Trigonal Mg3ScGaO6 from first principles

Mg3ScGaO6 was derived from Mg3InGaO6 (R3m; itself made from Zn3InGaO6 by substitution) by replacing In by Sc.

Structure relaxed by PBEsol in the program VASP. Also run on that structure: r2SCAN (VASP). Relaxed separately: the machine-learned potential SevenNet-l3i5.

Computing times, on virtual CPUs of a shared server
Method | k-points | One run
PBEsol (VASP) | 9×9×9 | 3.2 min on 4 CPUs
r2SCAN (VASP) | 9×9×9 | 11 min on 4 CPUs
SevenNet-l3i5 | n/a | 1.1 s on 1 CPU
One run is the wall time to compute the 11-atom cell from scratch, at fixed geometry with those k-points, plus any analysis of its bands, orbitals and charges, which differs between methods.

Property | Method and value
Band gap (eV) | PBEsol gives 2.70, r2SCAN gives 3.30
Formation energy (eV/atom) | PBEsol gives −2.767, SevenNet-l3i5 gives −2.669
Volume per atom (Å³) | PBEsol gives 11.50, SevenNet-l3i5 gives 11.86
Bulk modulus (GPa) | SevenNet-l3i5 gives 136
Harmonic-mean electron mass (m_e) | PBEsol gives 0.469
Harmonic-mean hole mass (m_e) | PBEsol gives 1.21

In PBEsol the gap is direct; the valence edge is mainly O p.

At 0 K, SevenNet-l3i5 finds no imaginary vibration in a supercell of 44 atoms.

The crystal is trigonal (R3m). Its primitive cell in extended XYZ format, in Å:
11
Lattice="0 2.8494 -1.6451 0 0 -3.2902 -13.4969 -0.9498 1.6451" pbc="T T T"
O -3.51 0 0
O -9.903 1.9 -3.29
O -6.004 1.9 -3.29
O -7.942 0 0
O -12.418 0 0
O -0.944 1.9 -3.29
Mg -2.913 1.9 -3.29
Mg -10.463 0 0
Mg -5.481 0 0
Ga -7.961 1.9 -3.29
Sc -13.442 1.9 -3.29

Sc has 6 O at 2.15 to 2.16 Å; Ga has 5 O at 1.90 to 1.96 Å.